Relaxed structures: Ti2Cu3Al

In Ti2Cu3Al, one Al atom in 6 was replaced by Ga or Sn. All runs used one cell of 36 atoms, in which the atoms and the lattice relaxed.

Ti2Cu3Al (P63/mmc), spin-polarized, relaxed in HSE06:
{"group": "P6_3/mmc", "cell": {"a": 4.969, "c": 7.961}, "sites": [["Al", "2a", 0, 0, 0], ["Cu", "6h", 0.1707, 0.3413, 0.25], ["Ti", "4f", "1/3", "2/3", 0.5641]]}

Ga substituting for Al in Ti2Cu3Al (P63/mmc), 1 in 6, spin-polarized, relaxed in r2SCAN:
{"group": "P-31m", "cell": {"a": 8.56, "c": 7.878}, "sites": [["Al", "1b", 0, 0, 0.5], ["Al", "2c", "1/3", "2/3", 0], ["Al", "2d", "1/3", "2/3", 0.5], ["Cu", "6k", 0, 0.1711, 0.7487], ["Cu", "12l", 0.1623, 0.4957, 0.7502], ["Ga", "1a", 0, 0, 0], ["Ti", "6k", 0, 0.3321, 0.0635], ["Ti", "6k", 0, 0.3337, 0.4371]]}

Ga substituting for Al in Ti2Cu3Al (P63/mmc), 1 in 6, spin-polarized, relaxed in PBEsol:
{"group": "P-31m", "cell": {"a": 8.513, "c": 7.819}, "sites": [["Al", "1b", 0, 0, 0.5], ["Al", "2c", "1/3", "2/3", 0], ["Al", "2d", "1/3", "2/3", 0.5], ["Cu", "6k", 0, 0.1714, 0.7491], ["Cu", "12l", 0.1619, 0.4954, 0.7504], ["Ga", "1a", 0, 0, 0], ["Ti", "6k", 0, 0.332, 0.064], ["Ti", "6k", 0, 0.3336, 0.4394]]}

Ga substituting for Al in Ti2Cu3Al (P63/mmc), 1 in 6, spin-polarized, relaxed in HSE06:
{"group": "P-31m", "cell": {"a": 8.602, "c": 7.962}, "sites": [["Al", "1b", 0, 0, 0.5], ["Al", "2c", "1/3", "2/3", 0], ["Al", "2d", "1/3", "2/3", 0.5], ["Cu", "6k", 0, 0.1708, 0.7487], ["Cu", "12l", 0.1627, 0.4961, 0.7502], ["Ga", "1a", 0, 0, 0], ["Ti", "6k", 0, 0.3321, 0.0642], ["Ti", "6k", 0, 0.3338, 0.4365]]}

Sn substituting for Al in Ti2Cu3Al (P63/mmc), 1 in 6, spin-polarized, relaxed in r2SCAN:
{"group": "P-31m", "cell": {"a": 8.592, "c": 7.934}, "sites": [["Al", "1b", 0, 0, 0.5], ["Al", "2c", "1/3", "2/3", 0], ["Al", "2d", "1/3", "2/3", 0.5], ["Cu", "6k", 0, 0.1752, 0.7393], ["Cu", "12l", 0.1627, 0.4971, 0.7501], ["Sn", "1a", 0, 0, 0], ["Ti", "6k", 0, 0.3353, 0.4375], ["Ti", "6k", 0, 0.338, 0.0647]]}

Sn substituting for Al in Ti2Cu3Al (P63/mmc), 1 in 6, spin-polarized, relaxed in PBEsol:
{"group": "P-31m", "cell": {"a": 8.543, "c": 7.877}, "sites": [["Al", "1b", 0, 0, 0.5], ["Al", "2c", "1/3", "2/3", 0], ["Al", "2d", "1/3", "2/3", 0.5], ["Cu", "6k", 0, 0.1755, 0.2607], ["Cu", "12l", 0.1623, 0.4968, 0.2497], ["Sn", "1a", 0, 0, 0], ["Ti", "6k", 0, 0.3351, 0.5609], ["Ti", "6k", 0, 0.3382, 0.9345]]}

Sn substituting for Al in Ti2Cu3Al (P63/mmc), 1 in 6, spin-polarized, relaxed in HSE06:
{"group": "P-31m", "cell": {"a": 8.638, "c": 8.005}, "sites": [["Al", "1b", 0, 0, 0.5], ["Al", "2c", "1/3", "2/3", 0], ["Al", "2d", "1/3", "2/3", 0.5], ["Cu", "6k", 0, 0.1746, 0.7394], ["Cu", "12l", 0.1629, 0.4973, 0.7501], ["Sn", "1a", 0, 0, 0], ["Ti", "6k", 0, 0.3359, 0.4361], ["Ti", "6k", 0, 0.3377, 0.0657]]}
